Relaxed structures: RhPt3

The amount of Pd in RhPt3 was varied, by putting it in place of one Pt atom in cells of 36, 16 and 8 atoms. In each cell the atoms and the lattice relaxed.

RhPt3 (Pm-3m), relaxed in LDA (VASP):
{"group": "Pm-3m", "cell": {"a": 3.866}, "sites": [["Pt", "3d", 0, 0, 0.5], ["Rh", "1b", 0.5, 0.5, 0.5]]}

RhPt3 (Pm-3m), relaxed in rSCAN (VASP):
{"group": "Pm-3m", "cell": {"a": 3.91}, "sites": [["Pt", "3d", 0, 0, 0.5], ["Rh", "1b", 0.5, 0.5, 0.5]]}

Pd substituting for Pt in RhPt3 (Pm-3m), 3.7% Pd, relaxed in r2SCAN (our DFT code):
36
Lattice="-7.8164 3.9059 -0.0057 0.0064 -7.8046 3.9085 3.9111 -0.0057 7.812" pbc="T T T"
Pt 0.003 -0.001 1.949
Rh -1.951 -1.95 1.952
Pt -3.904 0.003 1.951
Rh -5.86 1.947 1.951
Pt -3.9 -5.85 3.908
Pt 0.003 -5.855 3.905
Pd -5.856 -3.9 3.904
Pt -1.961 -3.895 3.905
Pt 0.002 -1.953 3.904
Pt -3.906 -1.95 3.905
Pt -5.86 -0.008 3.904
Pt -1.95 0.003 3.906
Pt -3.907 1.954 3.902
Rh -1.948 -5.852 5.857
Pt -3.903 -3.901 5.858
Pt -0.001 -3.905 5.857
Rh -1.949 -1.952 5.861
Rh 1.958 -1.955 5.856
Rh -5.858 -1.945 5.854
Pt -3.904 0 5.856
Pt 0.009 -0.002 5.859
Rh -1.95 1.944 5.857
Pt 0.007 -5.856 7.813
Pt -5.86 -3.901 7.795
Pt -1.942 -3.905 7.825
Pt 1.959 -3.909 7.81
Pt -3.901 -1.955 7.809
Pt 0.006 -1.953 7.813
Pt -1.949 0.007 7.807
Pt 1.97 -0.012 7.812
Pt -3.902 1.949 7.806
Rh 1.963 -5.859 9.768
Pt -3.899 -3.904 9.762
Pt 0.005 -3.906 9.768
Pt 3.912 -3.91 9.766
Rh -1.948 -1.948 9.76

Pd substituting for Pt in RhPt3 (Pm-3m), 3.7% Pd, relaxed in PBEsol (our DFT code):
36
Lattice="-7.7709 3.8854 -0.0052 0.0059 -7.7642 3.8836 3.8881 -0.0053 7.7625" pbc="T T T"
Rh -1.94 -1.94 1.94
Pt -3.882 0.002 1.939
Pt 0.004 -0.001 1.937
Rh -5.826 1.938 1.939
Pt -3.879 -5.82 3.883
Pt 0.004 -5.825 3.881
Pd -5.823 -3.88 3.879
Pt -1.948 -3.877 3.88
Pt -3.884 -1.941 3.88
Pt 0.002 -1.943 3.88
Pt -5.825 -0.006 3.879
Pt -1.94 0.002 3.881
Pt -3.884 1.944 3.878
Rh -1.937 -5.822 5.82
Pt -3.882 -3.881 5.82
Pt 0.001 -3.884 5.82
Rh -5.824 -1.936 5.817
Rh -1.939 -1.942 5.823
Rh 1.946 -1.944 5.82
Pt -3.882 0 5.819
Pt 0.007 -0.002 5.822
Rh -1.939 1.935 5.82
Pt 1.946 -7.766 7.754
Pt 0.007 -5.825 7.763
Pt -1.932 -3.884 7.772
Pt 1.947 -3.888 7.761
Pt -3.879 -1.945 7.76
Pt 0.006 -1.944 7.763
Pt -1.938 0.005 7.758
Pt 1.956 -0.009 7.763
Pt -3.879 1.94 7.758
Rh 1.95 -5.828 9.706
Pt -3.876 -3.884 9.701
Pt 0.004 -3.886 9.705
Pt 3.89 -3.889 9.704
Rh -1.937 -1.939 9.698

Pd substituting for Pt in RhPt3 (Pm-3m), 8.33% Pd, relaxed in r2SCAN (our DFT code):
{"group": "I4/mmm", "cell": {"a": 7.797, "c": 7.827}, "sites": [["Pd", "2a", 0, 0, 0], ["Pt", "2b", 0, 0, 0.5], ["Pt", "4c", 0, 0.5, 0], ["Pt", "16n", 0, 0.2501, 0.2494], ["Rh", "8h", 0.249, 0.249, 0.5]]}

Pd substituting for Pt in RhPt3 (Pm-3m), 8.33% Pd, relaxed in PBEsol (our DFT code):
{"group": "I4/mmm", "cell": {"a": 7.756, "c": 7.773}, "sites": [["Pd", "2a", 0, 0, 0], ["Pt", "2b", 0, 0, 0.5], ["Pt", "4c", 0, 0.5, 0], ["Pt", "16n", 0, 0.25, 0.2494], ["Rh", "8h", 0.2491, 0.2491, 0.5]]}

Pd substituting for Pt in RhPt3 (Pm-3m), 16.7% Pd, relaxed in r2SCAN (our DFT code):
{"group": "I4/mmm", "cell": {"a": 5.504, "c": 7.833}, "sites": [["Pd", "2b", 0, 0, 0.5], ["Pt", "2a", 0, 0, 0], ["Pt", "8f", 0.25, 0.25, 0.25], ["Rh", "4c", 0, 0.5, 0]]}

Pd substituting for Pt in RhPt3 (Pm-3m), 16.7% Pd, relaxed in PBEsol (our DFT code):
{"group": "I4/mmm", "cell": {"a": 5.476, "c": 7.777}, "sites": [["Pd", "2b", 0, 0, 0.5], ["Pt", "2a", 0, 0, 0], ["Pt", "8f", 0.25, 0.25, 0.25], ["Rh", "4c", 0, 0.5, 0]]}

Pd substituting for Pt in RhPt3 (Pm-3m), 16.7% Pd, relaxed in LDA (VASP):
{"group": "I4/mmm", "cell": {"a": 5.448, "c": 7.736}, "sites": [["Pd", "2b", 0, 0, 0.5], ["Pt", "2a", 0, 0, 0], ["Pt", "8f", 0.25, 0.25, 0.25], ["Rh", "4c", 0, 0.5, 0]]}

Pd substituting for Pt in RhPt3 (Pm-3m), 16.7% Pd, relaxed in rSCAN (VASP):
{"group": "I4/mmm", "cell": {"a": 5.51, "c": 7.838}, "sites": [["Pd", "2b", 0, 0, 0.5], ["Pt", "2a", 0, 0, 0], ["Pt", "8f", 0.25, 0.25, 0.25], ["Rh", "4c", 0, 0.5, 0]]}
